Relaxed structures: GeSe

Hydrostatic pressure was applied to GeSe. The atoms and the lattice relaxed at each pressure.

GeSe (Fm-3m), at 1.5 GPa, relaxed in PBEsol (GPAW):
{"group": "Fm-3m", "cell": {"a": 5.516}, "sites": [["Ge", "4b", 0, 0, 0.5], ["Se", "4a", 0, 0, 0]]}

GeSe (Fm-3m), at 3 GPa, relaxed in PBEsol (GPAW):
{"group": "Fm-3m", "cell": {"a": 5.48}, "sites": [["Ge", "4a", 0, 0, 0], ["Se", "4b", 0, 0, 0.5]]}

GeSe (Fm-3m), at 4.5 GPa, relaxed in PBEsol (GPAW):
{"group": "Fm-3m", "cell": {"a": 5.448}, "sites": [["Ge", "4a", 0, 0, 0], ["Se", "4b", 0, 0, 0.5]]}

GeSe (Fm-3m), at 6 GPa, relaxed in PBEsol (GPAW):
{"group": "Fm-3m", "cell": {"a": 5.418}, "sites": [["Ge", "4b", 0, 0, 0.5], ["Se", "4a", 0, 0, 0]]}
